Relaxed structures: Sc6Au5Ag

The outermost plane of Au on both faces of a (010) film of Sc6Au5Ag was replaced by Li, Cu or Pd. The film has 12 atoms in its cell. They relaxed, at the in-plane lattice that an earlier step gave it.

A (010) film of Sc6Au5Ag, about 7 Å thick ({110} on the underlying cubic axes), relaxed in PBEsol:
12
Lattice="6.6984 0 0 0 4.7448 0 0 0 17.8966" pbc="T T F"
Sc 1.683 0 6.541
Sc 5.015 0 6.541
Au 3.349 2.372 6.722
Au 0 2.372 6.814
Ag 0 0 8.948
Au 3.349 0 8.948
Sc 1.7 2.372 8.948
Sc 4.998 2.372 8.948
Au 0 2.372 11.083
Au 3.349 2.372 11.175
Sc 1.683 0 11.356
Sc 5.015 0 11.356

A (010) film of Sc6Au5Ag, about 7 Å thick ({110} on the underlying cubic axes), relaxed in r2SCAN:
12
Lattice="6.6984 0 0 0 4.7448 0 0 0 17.8966" pbc="T T F"
Sc 1.679 0 6.498
Sc 5.02 0 6.498
Au 3.349 2.372 6.681
Au 0 2.372 6.78
Ag 0 0 8.948
Au 3.349 0 8.948
Sc 1.701 2.372 8.948
Sc 4.998 2.372 8.948
Au 0 2.372 11.117
Au 3.349 2.372 11.216
Sc 1.679 0 11.399
Sc 5.02 0 11.399

A (010) film of Sc6Au5Ag, about 7 Å thick ({110} on the underlying cubic axes), with Li for the outermost Au, relaxed in PBEsol:
12
Lattice="6.6984 0 0 0 4.7448 0 0 0 17.815" pbc="T T F"
Li 3.349 2.372 5.523
Li 0 2.372 5.906
Sc 1.719 0 6.749
Sc 4.979 0 6.749
Ag 0 0 8.907
Au 3.349 0 8.907
Sc 1.709 2.372 8.907
Sc 4.989 2.372 8.907
Sc 1.719 0 11.066
Sc 4.979 0 11.066
Li 0 2.372 11.909
Li 3.349 2.372 12.292

A (010) film of Sc6Au5Ag, about 7 Å thick ({110} on the underlying cubic axes), with Li for the outermost Au, relaxed in r2SCAN:
12
Lattice="6.6984 0 0 0 4.7448 0 0 0 17.815" pbc="T T F"
Li 3.349 2.372 5.151
Li 0 2.372 5.587
Sc 1.729 0 6.694
Sc 4.969 0 6.694
Ag 0 0 8.907
Au 3.349 0 8.907
Sc 1.713 2.372 8.907
Sc 4.986 2.372 8.907
Sc 1.729 0 11.121
Sc 4.969 0 11.121
Li 0 2.372 12.228
Li 3.349 2.372 12.664

A (010) film of Sc6Au5Ag, about 7 Å thick ({110} on the underlying cubic axes), with Cu for the outermost Au, relaxed in PBEsol:
12
Lattice="6.6984 0 0 0 4.7448 0 0 0 17.815" pbc="T T F"
Sc 1.695 0 6.602
Sc 5.004 0 6.602
Cu 3.349 2.372 6.804
Cu 0 2.372 6.878
Ag 0 0 8.907
Au 3.349 0 8.907
Sc 1.692 2.372 8.907
Sc 5.006 2.372 8.907
Cu 0 2.372 10.937
Cu 3.349 2.372 11.011
Sc 1.695 0 11.213
Sc 5.004 0 11.213

A (010) film of Sc6Au5Ag, about 7 Å thick ({110} on the underlying cubic axes), with Cu for the outermost Au, relaxed in r2SCAN:
12
Lattice="6.6984 0 0 0 4.7448 0 0 0 17.815" pbc="T T F"
Sc 1.693 0 6.563
Sc 5.006 0 6.563
Cu 0 2.372 6.845
Cu 3.349 2.372 6.763
Ag 0 0 8.907
Au 3.349 0 8.907
Sc 1.693 2.372 8.907
Sc 5.005 2.372 8.907
Cu 0 2.372 10.97
Cu 3.349 2.372 11.052
Sc 1.693 0 11.252
Sc 5.006 0 11.252

A (010) film of Sc6Au5Ag, about 7 Å thick ({110} on the underlying cubic axes), with Pd for the outermost Au, relaxed in PBEsol:
12
Lattice="6.6984 0 0 0 4.7448 0 0 0 17.815" pbc="T T F"
Sc 1.694 0 6.56
Sc 5.005 0 6.56
Pd 3.349 2.372 6.826
Pd 0 2.372 6.869
Ag 0 0 8.907
Au 3.349 0 8.907
Sc 1.694 2.372 8.907
Sc 5.004 2.372 8.907
Pd 0 2.372 10.946
Pd 3.349 2.372 10.989
Sc 1.694 0 11.255
Sc 5.005 0 11.255

A (010) film of Sc6Au5Ag, about 7 Å thick ({110} on the underlying cubic axes), with Pd for the outermost Au, relaxed in r2SCAN:
12
Lattice="6.6984 0 0 0 4.7448 0 0 0 17.815" pbc="T T F"
Sc 1.696 0 6.521
Sc 5.003 0 6.521
Pd 0 2.372 6.843
Pd 3.349 2.372 6.795
Ag 0 0 8.907
Au 3.349 0 8.907
Sc 1.696 2.372 8.907
Sc 5.002 2.372 8.907
Pd 0 2.372 10.972
Pd 3.349 2.372 11.02
Sc 1.696 0 11.294
Sc 5.003 0 11.294
